Relaxed structures: HfN

Films of HfN with (001) faces were cut to different thicknesses. Each has the bulk's composition, and bare surfaces. The in-plane lattice was held at the bulk's, and all atoms relaxed.

The (001) surface of HfN (Fm-3m), 6.7 Å film, relaxed in PBEsol (Quantum ESPRESSO):
6
Lattice="3.1797 0 0 0 3.1797 0 0 0 17.4902" pbc="T T F"
N 0 0 6.41
Hf 1.59 1.59 6.619
Hf 0 0 8.745
N 1.59 1.59 8.745
Hf 1.59 1.59 10.871
N 0 0 11.08
